Relaxed structures: Ge2SSe

One point defect at a time was put into a sheet of Ge2SSe: Se-on-Ge antisite (next to 1 S and 2 Se); Ge vacancy (next to 2 S and 1 Se); Se vacancy. The perfect cell has 32 atoms. Its lattice was held, and the atoms relaxed.

A neutral Se-on-Ge antisite (next to 1 S and 2 Se) in a sheet of Ge2SSe, 32-atom cell, relaxed in PBE (GPAW):
32
Lattice="-7.6953 8.62 0 -7.6953 -8.62 0 0 0 15.7302" pbc="T T F"
Se -13.317 -1.432 6.498
Se -2.074 -1.432 6.498
Se -7.695 -7.745 6.594
Se -9.611 -5.402 6.567
Se -5.78 -5.402 6.567
Ge -7.695 -3.609 6.632
Se -9.602 -1.105 6.645
Se -5.789 -1.105 6.645
Ge -11.595 0.58 6.596
Ge -3.796 0.58 6.596
Se -9.667 3.188 6.597
Se -5.723 3.188 6.597
Ge -7.695 4.948 6.624
Ge -7.695 0.703 6.654
Ge -11.584 -3.546 6.76
Ge -3.807 -3.546 6.76
S -7.695 -7.497 8.809
S -7.695 -3.238 9.01
Ge -13.483 -1.657 9.035
Ge -1.907 -1.657 9.035
S -11.596 1.036 8.96
S -3.795 1.036 8.96
S -7.695 1.085 9.014
S -7.695 5.278 8.997
Ge -9.664 -5.868 9.065
Ge -5.726 -5.868 9.065
S -11.522 -3.239 9.139
S -3.868 -3.239 9.139
Ge -9.6 -1.589 9.15
Ge -5.791 -1.589 9.15
Ge -9.654 2.687 9.081
Ge -5.737 2.687 9.081

A neutral Se vacancy in a sheet of Ge2SSe, 32-atom cell, relaxed in PBE (GPAW):
31
Lattice="-7.6953 8.62 0 -7.6953 -8.62 0 0 0 15.7302" pbc="T T F"
Ge -7.68 -7.954 6.6
Se -9.494 -5.424 6.603
Ge -11.478 -3.606 6.639
Se -13.467 -1.204 6.598
Se -9.631 -1.098 6.567
Se -5.771 -1.061 6.644
Se -1.912 -1.098 6.567
Ge -11.559 0.666 6.6
Ge -7.692 0.716 6.605
Ge -3.851 0.716 6.605
Se -9.745 3.196 6.603
Se -5.771 3.253 6.59
Ge -7.76 5.014 6.639
Ge -7.226 -4.096 6.811
Ge -4.317 -4.096 6.811
S -7.614 -7.51 8.949
S -11.624 1.11 8.949
S -11.49 -3.262 9
S -7.652 -3.229 8.978
S -3.891 -3.229 8.978
S -7.713 1.096 8.968
S -3.83 1.096 8.968
S -7.748 5.358 9
Ge -9.581 -5.917 9.087
Ge -5.771 -5.792 9.078
Ge -13.467 -1.618 9.082
Ge -9.59 -1.611 9.054
Ge -5.771 -1.566 9.136
Ge -1.953 -1.611 9.054
Ge -9.657 2.703 9.087
Ge -5.771 2.738 9.071
